Crystal record: MgLaNiAl (Cmc21)

The starting structure is a calculated one from the Open Quantum Materials Database.

Structure relaxed by r2SCAN in our DFT code. Also run on that structure: the hybrid HSE06 (our DFT code) and the hybrid HISS+SOC (our DFT code). Relaxed separately: PBEsol (our DFT code).

Computing times, on virtual CPUs of a shared AMD EPYC server
Method | k-points | One run
r2SCAN (our DFT code) | 9×9×5 | 1.7 min on 1 CPU
r2SCAN (VASP) | 9×9×5 | not given
PBEsol (our DFT code) | 9×9×5 | 66 s on 1 CPU
r2SCAN-L (VASP) | 9×9×5 | not given
r2SCAN+rVV10 (our DFT code) | 9×9×5 | 62 s on 1 CPU
HSE06 (our DFT code) | 9×9×5 | 61 s on 8 CPUs
HISS+SOC (our DFT code) | 9×9×5 | 7 min on 16 CPUs
PBEsol+DMFT (w2dynamics) | 8×8×4 | not given
One run is the wall time to compute the 8-atom cell from scratch, at fixed geometry with those k-points, plus any analysis of its bands, orbitals and charges, which differs between methods. DMFT's k-points and times are for primitive cells, which can have fewer atoms, and one run covers its bands and all the iterations of its loop.

The properties listed below are for a state with no moment on Ni. HSE06 tends to make a metal's bands too wide and its moments too large, so a GGA is often nearer to measurement. HISS+SOC tends to make a metal's bands too wide and its moments too large, so a GGA is often nearer to measurement. HISS is a doubly range-separated hybrid on PBE, with exact exchange only at middle range. The density of states is a broadened average over interpolated bands, and can be 20% or more from the value at the Fermi level itself.

Property | Method and value
Formation energy (eV/atom) | r2SCAN gives −0.406, PBEsol gives −0.397
Volume per atom (Å³) | r2SCAN gives 20.37, PBEsol gives 19.79
Bulk modulus (GPa) | PBEsol gives 71
Density of states at E_F (states/eV per atom) | r2SCAN gives 0.37, HSE06 gives 0.30, PBEsol gives 0.43, HISS+SOC gives 0.29
Shear modulus (GPa) | PBEsol gives 40
Debye temperature from elasticity (K) | PBEsol gives 338
Highest phonon at Γ (cm⁻¹) | PBEsol gives 285

It has no band gap in r2SCAN. It has none in HSE06 or HISS+SOC either. The machine-learned potential SevenNet-l3i5 disagrees on the shear modulus, giving 17 GPa. Dynamical mean-field theory (PBEsol+DMFT in w2dynamics; U = 8.5 eV and J = 0.93 eV on Ni d; no 4f states) describes the paramagnet at 600 K. Such results depend on U and J. The paramagnet is a Fermi liquid. It has a mass enhancement of 1.1 and no large unscreened d moment.

At 0 K, PBEsol finds no imaginary vibration at the zone centre.

data_MgLaNiAl
_symmetry_space_group_name_H-M 'Cmc21'
_symmetry_Int_Tables_number 36
_cell_length_a 4.408
_cell_length_b 9.836
_cell_length_c 7.516
_cell_angle_alpha 90
_cell_angle_beta 90
_cell_angle_gamma 90
loop_
_atom_site_label
_atom_site_fract_x
_atom_site_fract_y
_atom_site_fract_z
Mg1 0 0.6586 0.3115
Al1 0 0.3367 0.2027
Ni1 0 0.2122 0.5089
La1 0 0.0523 0.9989